Computed properties of InBSb2 (C222)

This crystal was built from InGaSb2 (C222; itself made from InSb by substitution) by replacing Ga by B.

Method
Structure relaxed by r2SCAN in the program VASP. Relaxed separately: PBEsol (VASP).

Computing times, on virtual CPUs of a shared Intel Xeon server
Method | k-points | One run
r2SCAN (VASP) | 13×13×5 | not given
r2SCAN (GPAW) | 13×13×5 | 3 min on 8 CPUs
PBEsol (VASP) | 13×13×5 | not given
MS2 (GPAW) | 13×13×5 | 7.2 min on 4 CPUs
One run is the wall time to compute the 4-atom cell from scratch, at fixed geometry with those k-points, plus any analysis of its bands, orbitals and charges, which differs between methods.

The cell's proportions changed by 25% as it relaxed. A machine-learned potential finds that this structure, once disturbed, distorts and gains at least 126 meV per atom. The Fermi velocity is from interpolated bands, which at times puts it 10 to 20% too low. The density of states is a broadened average over interpolated bands, and can be 20% or more from the value at the Fermi level itself.

Structure
The crystal is orthorhombic, C222 (No. 21), with a = 3.315 Å, b = 6.639 Å, c = 8.240 Å. Its sites are B 2a (0, 0, 0); In 2c (0, 1/2, 1/2); Sb 4k (1/4, 3/4, 0.179).

Properties
Property | r2SCAN | PBEsol
Formation energy (eV/atom) | 0.573 | 0.513
Volume per atom (Å³) | 22.67 | 21.82
Density of states at E_F (states/eV per atom) | 0.45 | 0.45
Highest phonon at Γ (cm⁻¹) | n/a | 462
Mean Fermi velocity (10⁵ m/s) | 8.0 | 8.2

It has no band gap in r2SCAN. The machine-learned potential MACE-MPA-0 has no result, as its cell changes shape by over a third as it relaxes.

Stability
At 0 K, PBEsol finds almost no stiffness against one strain. In r2SCAN it is unstable against its elements.